Crystal record: Mg4Ag3 (I4/mmm)

The starting structure is a calculated one from the Alexandria database (agm005534435).

How was it computed?
r2SCAN: meta-GGA DFT (our DFT code), gave the structure
PBEsol: plane-wave DFT (our DFT code), relaxed for itself
MACE-MPA-0: machine-learned potential, relaxed for itself

Computing times, on virtual CPUs of a shared AMD EPYC server
Method | k-points | One run
r2SCAN (our DFT code) | 11×11×11 | 94 s on 1 CPU
r2SCAN (VASP) | 11×11×11 | not given
PBEsol (our DFT code) | 11×11×11 | 62 s on 1 CPU
MS-PBEl (VASP) | 11×11×11 | not given
r2SCAN (our DFT code, second run) | 11×11×11 | 57 s on 1 CPU
HSE06 (our DFT code) | 10×10×10 | 1.8 min on 16 CPUs
HISS (our DFT code) | 10×10×10 | 56 s on 16 CPUs
MACE-MPA-0 | n/a | under 1 s on 1 CPU
One run is the wall time to compute the 7-atom cell from scratch, at fixed geometry with those k-points, plus any analysis of its bands, orbitals and charges, which differs between methods.

The density of states is a broadened average over interpolated bands, and can be 20% or more from the value at the Fermi level itself.

What does the calculation predict?
Property | r2SCAN | PBEsol | MACE-MPA-0
Formation energy (eV/atom) | −0.188 | −0.219 | −0.214
Volume per atom (Å³) | 18.61 | 18.31 | 19.07
Bulk modulus (GPa) | n/a | 63 | 51
Density of states at E_F (states/eV per atom) | 0.26 | 0.27 | n/a
Highest phonon at Γ (cm⁻¹) | n/a | 261 | 229

It has no band gap in r2SCAN. It has none in HSE06 or HISS either. The force field EAM has no result, as it relaxes the parent to another structure.

What is known of its stability?
At 0 K, PBEsol finds no imaginary vibration at the zone centre.

Where are the atoms?
{"space_group": "I4/mmm (No. 139)", "abc_angstrom": [3.333, 3.333, 23.452], "angles": [90, 90, 90], "sites": [["Mg", "4e", 0, 0, 0.2937], ["Mg", "4e", 0, 0, 0.4306], ["Ag", "2a", 0, 0, 0], ["Ag", "4e", 0, 0, 0.1396]]}